Orthorhombic Ca2Fe7AsP3 from first principles

The starting structure is that of Ca2Ni7P4 (Pmn21), with Ni replaced by Fe, and the P on one of its sites replaced by As.

VASP relaxed the atoms and the lattice in PBE, with PBE PAW potentials (P, Ca_pv, Fe_pv, As), a 520 eV cutoff, Gaussian smearing of 0.1 eV and 7×3×3 k-points along the computed cell's own vectors. The spins are collinear and spin–orbit coupling is left out, so no moment has an orbital part. An atom's moment is the part within a sphere round it, so the atoms' moments needn't add up to the cell's. In a test, such moments on V to Ni lay typically 0.2 to 0.4 μB from measured ordered moments. In a test, a search of spin orders like the one below ended with antiparallel spins for three in four known antiferromagnets, and with parallel ones for seven in eight ferromagnets.

Computing times, on virtual CPUs of a shared Intel Xeon server
Method | k-points | Work | Runs | Total CPU time
PBE (VASP) | 7×3×3 | 1 cell of 26 atoms, relaxed | 8 | 29 h
A total includes any relaxation, mostly from another method's geometry, and further runs for band edges, spin states, other properties or references, whose cells and meshes can differ.

The PBE formation energy is against the pure elements, each relaxed by the same method, and has no fitted corrections. In a test on known compounds, such values lay typically 0.05 eV per atom from measured enthalpies, and over 0.18 in one case of ten. It doesn't show whether the crystal is stable against other compounds.

The crystal is orthorhombic, Pmn21 (No. 31), with a = 3.758 Å, b = 9.452 Å, c = 10.553 Å. These and the sites are of the conventional cell, and the computed one has 26 atoms.

Element | Site | Position | Spin moment in PBE (μB)
P | 2a | 0, 0.8519, 0.0894 | −0.02
P | 2a | 0, 0.8400, 0.6852 | 0.01
P | 2a | 0, 0.5045, 0.4610 | −0.03
Ca | 2a | 0, 0.0791, 0.3871 | −0.04
Ca | 2a | 0, 0.4098, 0.1854 | −0.09
Fe | 2a | 0, 0.0762, 0.6870 | −0.17
Fe | 2a | 0, 0.7382, 0.4967 | 0.48
Fe | 2a | 0, 0.0856, 0.0937 | −0.32
Fe | 2a | 0, 0.7156, 0.2635 | 2.05
Fe | 2a | 0, 0.3233, 0.6112 | 2.29
Fe | 2a | 0, 0.6506, 0.9654 | 2.16
Fe | 2a | 0, 0.4145, 0.8692 | 1.48
As | 2a | 0, 0.1685, 0.8893 | −0.02

Property | Method and value
Net spin moment of the 26-atom cell | PBE gives 15.28 μB
Formation energy | PBE gives −0.487 eV/atom
Volume | PBE gives 14.42 Å³ per atom

In PBE the state given has antiparallel spins that don't cancel, and no gap or one of under 0.1 eV. Its spins started with sizes of 3 μB on Fe. The crystal was first relaxed from a start with parallel spins, and two other patterns of signs were then tried at that geometry. The first state is the one given. The nearest other had antiparallel spins that don't cancel, with a net moment of 5.67 μB for this cell, and lay 10 meV per atom of Fe above it. An order that wasn't tried may lie lower. The relaxation kept the symmetry of the atoms and their starting spins. Any distortions of under 0.02 Å were then averaged out.